Relaxed structures: Cr3Ge

The crystal structure of Cr3Ge was changed from Pm-3m to Pm-3n or Cmmm. The composition was held, and the atoms and the lattice relaxed within each structure's symmetry.

Cr3Ge (Pm-3m), unstable to distortion according to a learned potential, relaxed in PBE (CP2K):
{"group": "Pm-3m", "cell": {"a": 3.662}, "sites": [["Cr", "3c", 0, 0.5, 0.5], ["Ge", "1a", 0, 0, 0]]}

Cr3Ge (Cmmm), unstable to distortion according to a learned potential, relaxed in PBEsol (VASP):
{"group": "Cmmm", "cell": {"a": 2.948, "b": 4.218, "c": 7.743}, "sites": [["Cr", "2d", 0, 0, 0.5], ["Cr", "4l", 0, 0.5, 0.2578], ["Ge", "2a", 0, 0, 0]]}

Cr3Ge (Cmmm), unstable to distortion according to a learned potential, relaxed in PBE (CP2K):
{"group": "Cmmm", "cell": {"a": 2.987, "b": 4.278, "c": 7.858}, "sites": [["Cr", "2d", 0, 0, 0.5], ["Cr", "4l", 0, 0.5, 0.2582], ["Ge", "2a", 0, 0, 0]]}
